Relaxed structures: Ba2S3

In Ba2S3, a fraction x of the Ba atoms was replaced by Sr. Every composition used one cell of 10 atoms with 4 of these sites, and the atoms and the lattice relaxed.

Ba2S3 (I41md), relaxed in PBEsol+D3(BJ) (SIESTA):
{"group": "I4_1md", "cell": {"a": 5.791, "c": 15.931}, "sites": [["Ba", "4a", 0, 0, 0.2975], ["Ba", "4a", 0, 0, 0.6948], ["S", "4a", 0, 0, 0.4982], ["S", "8b", 0, 0.1844, 0.1111]]}

Ba3SrS6 (Imm2), unstable to distortion according to a learned potential, relaxed in PBEsol (VASP):
{"group": "Imm2", "cell": {"a": 5.805, "b": 5.805, "c": 15.778}, "sites": [["Ba", "2a", 0, 0, 0.9455], ["Ba", "2b", 0, 0.5, 0.297], ["Ba", "2b", 0, 0.5, 0.6956], ["S", "2a", 0, 0, 0.7433], ["S", "2b", 0, 0.5, 0.5016], ["S", "4c", 0.1812, 0, 0.3651], ["S", "4d", 0, 0.3195, 0.1087], ["Sr", "2a", 0, 0, 0.5451]]}

Ba3SrS6 (Imm2), unstable to distortion according to a learned potential, relaxed in PBEsol+D3(BJ) (SIESTA):
{"group": "Imm2", "cell": {"a": 5.707, "b": 5.72, "c": 15.769}, "sites": [["Ba", "2a", 0, 0, 0.9432], ["Ba", "2b", 0, 0.5, 0.2976], ["Ba", "2b", 0, 0.5, 0.6937], ["S", "2a", 0, 0, 0.7423], ["S", "2b", 0, 0.5, 0.501], ["S", "4c", 0.1876, 0, 0.3664], ["S", "4d", 0, 0.3138, 0.1097], ["Sr", "2a", 0, 0, 0.5457]]}

BaSrS3 (I41md), relaxed in PBEsol (VASP):
{"group": "I4_1md", "cell": {"a": 5.846, "c": 15.381}, "sites": [["Ba", "4a", 0, 0, 0.2974], ["S", "4a", 0, 0, 0.5025], ["S", "8b", 0, 0.1794, 0.1056], ["Sr", "4a", 0, 0, 0.7018]]}

BaSrS3 (I41md), relaxed in PBEsol+D3(BJ) (SIESTA):
{"group": "I4_1md", "cell": {"a": 5.735, "c": 15.413}, "sites": [["Ba", "4a", 0, 0, 0.298], ["S", "4a", 0, 0, 0.5007], ["S", "8b", 0, 0.1865, 0.1076], ["Sr", "4a", 0, 0, 0.699]]}

BaSr3S6 (Imm2), relaxed in PBEsol (VASP):
{"group": "Imm2", "cell": {"a": 5.729, "b": 5.75, "c": 15.285}, "sites": [["Ba", "2b", 0, 0.5, 0.2026], ["S", "2a", 0, 0, 0.2547], ["S", "2b", 0, 0.5, 0.9953], ["S", "4c", 0.1829, 0.5, 0.3948], ["S", "4d", 0, 0.1832, 0.6385], ["Sr", "2a", 0, 0, 0.0504], ["Sr", "2a", 0, 0, 0.454], ["Sr", "2b", 0, 0.5, 0.8006]]}

BaSr3S6 (Imm2), relaxed in PBEsol+D3(BJ) (SIESTA):
{"group": "Imm2", "cell": {"a": 5.627, "b": 5.633, "c": 15.291}, "sites": [["Ba", "2b", 0, 0.5, 0.2019], ["S", "2a", 0, 0, 0.2564], ["S", "2b", 0, 0.5, 0.9964], ["S", "4c", 0.1895, 0.5, 0.3934], ["S", "4d", 0, 0.1907, 0.6367], ["Sr", "2a", 0, 0, 0.053], ["Sr", "2a", 0, 0, 0.4535], ["Sr", "2b", 0, 0.5, 0.8032]]}

Sr2S3 (I41md), relaxed in r2SCAN (VASP):
{"group": "I4_1md", "cell": {"a": 5.755, "c": 15.243}, "sites": [["S", "4a", 0, 0, 0.4996], ["S", "8b", 0, 0.1825, 0.1094], ["Sr", "4a", 0, 0, 0.2955], ["Sr", "4a", 0, 0, 0.6989]]}

Sr2S3 (I41md), relaxed in PBEsol (VASP):
{"group": "I4_1md", "cell": {"a": 5.649, "c": 15.131}, "sites": [["S", "4a", 0, 0, 0.4986], ["S", "8b", 0, 0.1861, 0.1104], ["Sr", "4a", 0, 0, 0.2959], ["Sr", "4a", 0, 0, 0.6976]]}

Sr2S3 (I41md), relaxed in PBEsol+D3(BJ) (SIESTA):
{"group": "I4_1md", "cell": {"a": 5.54, "c": 15.111}, "sites": [["S", "4a", 0, 0, 0.4976], ["S", "8b", 0, 0.193, 0.1118], ["Sr", "4a", 0, 0, 0.2965], ["Sr", "4a", 0, 0, 0.6951]]}
